Relaxed structures: InGa3Te4

One point defect at a time was put into InGa3Te4: Ga vacancy (site 2 of 3); Te-on-In antisite. The perfect cell has 32 atoms. Its lattice was held, and the atoms relaxed.

A neutral Ga vacancy (site 2 of 3) in InGa3Te4 (P3m1), 32-atom cell, spin-polarized, relaxed in PBE+D3(BJ) (VASP):
31
Lattice="4.1376 -7.1665 0 -8.2752 0 0 0 0 -16.7959" pbc="T T T"
In -6.202 -3.58 -15.567
In 0.002 -7.161 -15.534
In -2.063 -3.591 -15.52
In -8.258 -0.009 -15.488
Te -2.046 -5.973 -13.992
Te 2.067 -5.956 -14.037
Te -4.145 -2.386 -14.04
Te 0.015 -2.412 -14.015
Te -2.277 -0.993 -10.924
Te -4.207 -4.728 -10.811
Te -6.544 -1.084 -10.474
Te -0.101 -4.263 -10.2
Ga -4.237 -2.265 -9.723
Ga 1.965 -5.903 -9.57
Ga -2.155 -5.805 -9.391
Ga 0.302 -2.221 -8.333
Ga -4.032 -2.545 -7.287
Ga 2.079 -6.094 -7.111
Ga -2.007 -6.12 -6.955
Te -1.67 -1.535 -6.476
Te -6.27 -1.538 -6.195
Te -4.126 -4.862 -5.869
Te 0.073 -5.042 -5.767
Te -4.122 -2.375 -2.658
Te -2.068 -5.981 -2.622
Te 2.088 -5.986 -2.622
Te -0.006 -2.374 -2.64
Ga 0.008 -7.165 -1.369
Ga -6.202 -3.572 -1.404
Ga -2.065 -3.581 -1.368
Ga -8.264 -0.002 -1.329

A neutral Te-on-In antisite in InGa3Te4 (P3m1), 32-atom cell, relaxed in PBE+D3(BJ) (VASP):
32
Lattice="4.1376 -7.1665 0 -8.2752 0 0 0 0 -16.7959" pbc="T T T"
Te 0.395 -6.926 -15.692
In 1.651 -3.903 -15.677
In -0.496 -0.183 -15.677
In -2.3 -3.704 -15.569
Te -2.254 -6.224 -14.337
Te -4.459 -2.404 -14.337
Te -0.238 -2.514 -14.065
Te 2.98 -5.433 -13.632
Te 0.113 -4.742 -10.824
Te -6.12 -1.132 -10.812
Te -1.993 -1.095 -10.824
Te -3.954 -4.659 -10.61
Ga 0.072 -2.335 -9.591
Ga -1.899 -5.951 -9.485
Ga 2.179 -5.895 -9.531
Ga -4.045 -2.233 -9.485
Ga -1.977 -5.955 -7.05
Ga 2.125 -5.927 -7.093
Ga -4.088 -2.299 -7.05
Ga 0.048 -2.349 -7.14
Te -4.067 -4.724 -5.864
Te 0.074 -4.714 -5.835
Te -6.189 -1.172 -5.802
Te -1.987 -1.143 -5.835
Te 1.899 -6.058 -2.796
Te -0.161 -2.469 -2.722
Te -2.217 -6.03 -2.623
Te -4.273 -2.469 -2.623
Ga 1.89 -3.706 -1.481
Ga -4.272 -0.065 -1.469
Ga -0.207 -0.074 -1.481
Ga -2.175 -3.632 -1.374
